Relaxed structures: Hf

The crystal structure of Hf was changed from hcp to P6/mmm, fcc or bcc. The composition was held, and the atoms and the lattice relaxed within each structure's symmetry.

Hf (P6/mmm), relaxed in PBE (VASP):
{"group": "P6/mmm", "cell": {"a": 4.983, "c": 3.101}, "sites": [["Hf", "1a", 0, 0, 0], ["Hf", "2d", "1/3", "2/3", 0.5]]}

Hf (Im-3m), unstable to distortion according to a learned potential, relaxed in PBE (VASP):
{"group": "Im-3m", "cell": {"a": 3.54}, "sites": [["Hf", "2a", 0, 0, 0]]}
